Monoclinic SbP3Se6 from first principles

This crystal was modelled from SbAs3Se6 (P21/m) by replacing As by P.

How was it computed?
Structure relaxed by r2SCAN+D3(BJ) in the program VASP. Also run on that structure: G0W0@HSE06 (VASP).

Computing times, on virtual CPUs of a shared AMD EPYC server
Method | k-points | One run
r2SCAN+D3(BJ) (VASP) | 2×6×2 | 5.2 min on 4 CPUs
HSE06+D3(BJ) (VASP) | 1×3×1 | 5.3 min on 2 CPUs
N12-SX (VASP) | 1×3×1 | 4.8 min on 2 CPUs
G0W0@HSE06 (VASP) | 1×3×1 | 26 min on 16 CPUs
evGW@r2SCAN (VASP) | 1×3×1 | 19 min on 16 CPUs
One run is the wall time to compute the 20-atom cell from scratch, at fixed geometry with those k-points, plus any analysis of its bands, orbitals and charges, which differs between methods.

The G0W0@HSE06 k-mesh misses a band edge, which was reached by a step of 0.54 eV along the r2SCAN+D3(BJ) bands. Spin-orbit coupling is left out of the properties listed below, though the crystal holds Sb. The formation energy's elemental references include orthorhombic P.

What does the calculation predict?
Property | Method and value
Band gap (eV) | r2SCAN+D3(BJ) gives 0.35, G0W0@HSE06 gives 0.74
Formation energy (eV/atom) | r2SCAN+D3(BJ) gives −0.025
Volume per atom (Å³) | r2SCAN+D3(BJ) gives 24.37
Harmonic-mean electron mass (m_e) | r2SCAN+D3(BJ) gives 0.253

In r2SCAN+D3(BJ) the gap is indirect; the valence edge is mainly Se p; the conduction edge is mainly P p and Se p. evGW@r2SCAN tends to overestimate gaps. The self-consistent evGW@r2SCAN in the program VASP gives a band gap of 0.68 eV.

What is known of its stability?
At 0 K, the machine-learned potential PET-OMat-S+D3(BJ) finds no imaginary vibration in a supercell of 80 atoms.

Where are the atoms?
The crystal is monoclinic (P21/m). Its primitive cell in POSCAR format:
SbP3Se6
1.0
11.4785 0 0.0555
0 3.6889 0
-3.6317 0 11.4949
P Se Sb
6 12 2
Direct
0.3712 0.75 0.9494
0.6288 0.25 0.0506
0.5971 0.75 0.6244
0.4029 0.25 0.3756
0.8982 0.75 0.1431
0.1018 0.25 0.8569
0.145 0.75 0.9904
0.855 0.25 0.0096
0.2549 0.75 0.2989
0.7451 0.25 0.7011
0.5559 0.75 0.8984
0.4441 0.25 0.1016
0.6055 0.75 0.4412
0.3945 0.25 0.5588
0.7292 0.75 0.2057
0.2708 0.25 0.7943
0.9874 0.75 0.6368
0.0126 0.25 0.3632
0.164 0.75 0.4827
0.836 0.25 0.5173